Relaxed structures: InAs

The crystal structure of InAs was changed from wurtzite to NiAs type, zinc blende or rocksalt. The composition was held, and the atoms and the lattice relaxed within each structure's symmetry.

InAs (P63/mmc), relaxed in PBE (VASP):
{"group": "P6_3/mmc", "cell": {"a": 4.028, "c": 6.873}, "sites": [["As", "2c", "1/3", "2/3", 0.25], ["In", "2a", 0, 0, 0]]}
